Relaxed structures: HfZrTi2O8

The amount of N in HfZrTi2O8 was varied, by putting it in place of one O atom (site 1 of 8) in cells of 24 and 12 atoms. In each cell the atoms and the lattice relaxed.

HfZrTi2O8 (Pm), relaxed in LDA (VASP):
{"group": "Pm", "cell": {"a": 6.078, "b": 3.813, "c": 9.29, "beta": 90.02}, "sites": [["Hf", "1b", 0.4947, 0.5, 0.1259], ["O", "1a", 0.0455, 0, 0.4379], ["O", "1a", 0.2548, 0, 0.7483], ["O", "1a", 0.5401, 0, 0.0645], ["O", "1a", 0.7541, 0, 0.7527], ["O", "1b", 0.2153, 0.5, 0.2185], ["O", "1b", 0.4873, 0.5, 0.9], ["O", "1b", 0.7137, 0.5, 0.2777], ["O", "1b", 0.985, 0.5, 0.6018], ["Ti", "1a", 0.0073, 0, 0.6468], ["Ti", "1a", 0.5072, 0, 0.8541], ["Zr", "1b", 0.995, 0.5, 0.3718]]}

N substituting for O (site 1 of 8) in HfZrTi2O8 (Pm), 6.25% N, spin-polarized, relaxed in LDA (VASP):
24
Lattice="-6.1781 3.8496 -0.0023 6.1781 3.8496 0.0023 -0.0036 -3.8496 -9.1538" pbc="T T T"
O -2.849 -0.002 -8.556
O 3.329 0.002 -8.554
Hf -3.118 1.925 -8
Hf 3.041 1.925 -8.009
O 1.378 -1.925 -7.1
O 1.362 1.925 -7.116
O 4.448 1.925 -6.672
O -1.73 1.925 -6.644
Zr -0.04 -1.925 -5.759
Zr -0.036 1.925 -5.745
O 0.199 -0.001 -5.153
O 0.199 3.851 -5.153
O -0.037 1.925 -3.61
O -0.062 5.774 -3.623
Ti 0.039 -0.005 -3.216
Ti 0.039 3.855 -3.216
O -4.628 3.824 -2.274
O 1.551 3.876 -2.271
O -1.498 -0.011 -2.25
O -1.498 3.861 -2.25
Ti 3.131 3.827 -1.353
Ti -3.047 3.872 -1.355
N -3.187 1.925 -1.054
O 2.972 1.925 -0.915

N substituting for O (site 1 of 8) in HfZrTi2O8 (Pm), 12.5% N, spin-polarized, relaxed in LDA (VASP):
12
Lattice="0 -3.8692 0 -6.251 0 0.0026 0.0043 0 -9.0562" pbc="T T T"
O -3.407 0 -8.464
Hf -3.111 -1.935 -7.918
O -1.452 -1.935 -6.991
O -4.566 -1.935 -6.632
Zr -6.237 -1.935 -5.687
O -0.207 0 -5.102
O -6.166 -1.935 -3.563
Ti -0.02 0 -3.169
O -4.73 0 -2.188
O -1.515 0 -2.229
Ti -3.152 0 -1.347
N -2.917 -1.935 -1.032
